Relaxed structures: NbAl3

In NbAl3, every Al atom was replaced by Ga or Pd. Each began in the structure of NbAl3, and the atoms and the lattice relaxed within its symmetry.

NbGa3 (I4/mmm), held on the lattice of NbAl3, relaxed in PBEsol (VASP):
{"group": "I4/mmm", "cell": {"a": 3.823, "c": 8.567}, "sites": [["Ga", "2b", 0, 0, 0.5], ["Ga", "4d", 0, 0.5, 0.25], ["Nb", "2a", 0, 0, 0]]}

NbGa3 (I4/mmm), held on the lattice of NbAl3, relaxed in PBE (GPAW):
{"group": "I4/mmm", "cell": {"a": 3.852, "c": 8.636}, "sites": [["Ga", "2b", 0, 0, 0.5], ["Ga", "4d", 0, 0.5, 0.25], ["Nb", "2a", 0, 0, 0]]}
